Relaxed structures: Hf2Zr3Al

In Hf2Zr3Al, one Hf atom in 8 was replaced by Sc, Nb or Ta. All runs used one cell of 24 atoms, in which the atoms and the lattice relaxed.

Sc substituting for Hf in Hf2Zr3Al (R32), 1 in 8, relaxed in PBEsol (VASP):
{"group": "R3", "cell": {"a": 10.866, "c": 14.853}, "sites": [["Al", "3a", 0, 0, 0.0001], ["Al", "9b", 0.0002, 0.4997, 0.9999], ["Hf", "3a", 0, 0, 0.657], ["Hf", "9b", 0.001, 0.5013, 0.3413], ["Hf", "9b", 0.0044, 0.5016, 0.6588], ["Sc", "3a", 0, 0, 0.3422], ["Zr", "9b", 0.0003, 0.8126, 0.5005], ["Zr", "9b", 0.016, 0.8497, 0.1662], ["Zr", "9b", 0.0201, 0.3513, 0.1671], ["Zr", "9b", 0.1664, 0.1453, 0.8331]]}

Nb substituting for Hf in Hf2Zr3Al (R32), 1 in 8, relaxed in PBEsol (VASP):
{"group": "R3", "cell": {"a": 10.823, "c": 14.798}, "sites": [["Al", "3a", 0, 0, 0.0003], ["Al", "9b", 0.0002, 0.4996, 0.9998], ["Hf", "3a", 0, 0, 0.6609], ["Hf", "9b", 0.1669, 0.8326, 0.6734], ["Hf", "9b", 0.1691, 0.3393, 0.9931], ["Nb", "3a", 0, 0, 0.3414], ["Zr", "9b", 0.0024, 0.3176, 0.4991], ["Zr", "9b", 0.0206, 0.8538, 0.1677], ["Zr", "9b", 0.152, 0.6668, 0.1657], ["Zr", "9b", 0.167, 0.1526, 0.8336]]}

Ta substituting for Hf in Hf2Zr3Al (R32), 1 in 8, relaxed in PBEsol (VASP):
{"group": "R3", "cell": {"a": 10.823, "c": 14.799}, "sites": [["Al", "3a", 0, 0, 0.0005], ["Al", "9b", 0, 0.4996, 0.9998], ["Hf", "3a", 0, 0, 0.6614], ["Hf", "9b", 0.1667, 0.8326, 0.6731], ["Hf", "9b", 0.1692, 0.3399, 0.9934], ["Ta", "3a", 0, 0, 0.3395], ["Zr", "9b", 0, 0.82, 0.4986], ["Zr", "9b", 0.0025, 0.3184, 0.4994], ["Zr", "9b", 0.0202, 0.8532, 0.168], ["Zr", "9b", 0.1672, 0.1533, 0.8338]]}
